Relaxed structures: Hf5NbC6

Biaxial strain was applied to Hf5NbC6 in the (001) plane. Positive strain is tensile. Indices refer to the conventional cell of the ordered crystal (C2/m). On the cubic axes of the simpler crystal in which Nb and Hf aren't told apart, (001) is of the type {111}. The atoms and the rest of the lattice relaxed, so that the only stress is the imposed one.

Hf5NbC6 (C2/m), relaxed in r2SCAN (VASP):
{"group": "C2/m", "cell": {"a": 5.638, "b": 9.769, "c": 5.64, "beta": 109.49}, "sites": [["C", "4i", 0.2469, 0.5, 0.2523], ["C", "8j", 0.2471, 0.3352, 0.7471], ["Hf", "2a", 0, 0, 0], ["Hf", "4g", 0, 0.3333, 0], ["Hf", "4h", 0, 0.1665, 0.5], ["Nb", "2d", 0, 0.5, 0.5]]}

Hf5NbC6 (C2/m), -1.2% biaxial strain in the (001) plane, relaxed in r2SCAN (VASP):
{"group": "C2/m", "cell": {"a": 5.57, "b": 9.651, "c": 5.662, "beta": 109.17}, "sites": [["C", "4i", 0.2469, 0.5, 0.2523], ["C", "8j", 0.2471, 0.3352, 0.7471], ["Hf", "2a", 0, 0, 0], ["Hf", "4g", 0, 0.3332, 0], ["Hf", "4h", 0, 0.1665, 0.5], ["Nb", "2d", 0, 0.5, 0.5]]}

Hf5NbC6 (C2/m), -1.2% biaxial strain in the (001) plane, relaxed in PBE (VASP):
{"group": "C2/m", "cell": {"a": 5.584, "b": 9.676, "c": 5.677, "beta": 109.16}, "sites": [["C", "4i", 0.2467, 0.5, 0.2525], ["C", "8j", 0.2469, 0.3353, 0.7469], ["Hf", "2a", 0, 0, 0], ["Hf", "4g", 0, 0.3332, 0], ["Hf", "4h", 0, 0.1665, 0.5], ["Nb", "2d", 0, 0.5, 0.5]]}

Hf5NbC6 (C2/m), +1.2% biaxial strain in the (001) plane, relaxed in r2SCAN (VASP):
{"group": "C2/m", "cell": {"a": 5.705, "b": 9.886, "c": 5.618, "beta": 109.81}, "sites": [["C", "4i", 0.2468, 0.5, 0.2523], ["C", "8j", 0.2471, 0.3352, 0.7471], ["Hf", "2a", 0, 0, 0], ["Hf", "4g", 0, 0.3335, 0], ["Hf", "4h", 0, 0.1665, 0.5], ["Nb", "2d", 0, 0.5, 0.5]]}

Hf5NbC6 (C2/m), +1.2% biaxial strain in the (001) plane, relaxed in PBE (VASP):
{"group": "C2/m", "cell": {"a": 5.72, "b": 9.911, "c": 5.631, "beta": 109.81}, "sites": [["C", "4i", 0.2466, 0.5, 0.2525], ["C", "8j", 0.2469, 0.3354, 0.7469], ["Hf", "2a", 0, 0, 0], ["Hf", "4g", 0, 0.3334, 0], ["Hf", "4h", 0, 0.1665, 0.5], ["Nb", "2d", 0, 0.5, 0.5]]}

Hf5NbC6 (C2/m), +2.4% biaxial strain in the (001) plane, relaxed in r2SCAN (VASP):
{"group": "C2/m", "cell": {"a": 5.773, "b": 10.003, "c": 5.598, "beta": 110.13}, "sites": [["C", "4i", 0.2468, 0.5, 0.2523], ["C", "8j", 0.2471, 0.3353, 0.7471], ["Hf", "2a", 0, 0, 0], ["Hf", "4g", 0, 0.3336, 0], ["Hf", "4h", 0, 0.1665, 0.5], ["Nb", "2d", 0, 0.5, 0.5]]}

Hf5NbC6 (C2/m), +2.4% biaxial strain in the (001) plane, relaxed in PBE (VASP):
{"group": "C2/m", "cell": {"a": 5.787, "b": 10.028, "c": 5.608, "beta": 110.14}, "sites": [["C", "4i", 0.2466, 0.5, 0.2525], ["C", "8j", 0.2469, 0.3354, 0.7469], ["Hf", "2a", 0, 0, 0], ["Hf", "4g", 0, 0.3336, 0], ["Hf", "4h", 0, 0.1665, 0.5], ["Nb", "2d", 0, 0.5, 0.5]]}

Hf5NbC6 (C2/m), +2.4% biaxial strain in the (001) plane, other dimensions held, relaxed in r2SCAN (VASP):
{"group": "C2/m", "cell": {"a": 5.773, "b": 10.003, "c": 5.655, "beta": 109.92}, "sites": [["C", "4i", 0.2468, 0.5, 0.2523], ["C", "8j", 0.247, 0.3353, 0.7471], ["Hf", "2a", 0, 0, 0], ["Hf", "4g", 0, 0.3337, 0], ["Hf", "4h", 0, 0.1665, 0.5], ["Nb", "2d", 0, 0.5, 0.5]]}

Hf5NbC6 (C2/m), +2.4% biaxial strain in the (001) plane, other dimensions held, relaxed in PBE (VASP):
{"group": "C2/m", "cell": {"a": 5.787, "b": 10.028, "c": 5.669, "beta": 109.92}, "sites": [["C", "4i", 0.2466, 0.5, 0.2525], ["C", "8j", 0.2468, 0.3354, 0.7468], ["Hf", "2a", 0, 0, 0], ["Hf", "4g", 0, 0.3336, 0], ["Hf", "4h", 0, 0.1665, 0.5], ["Nb", "2d", 0, 0.5, 0.5]]}
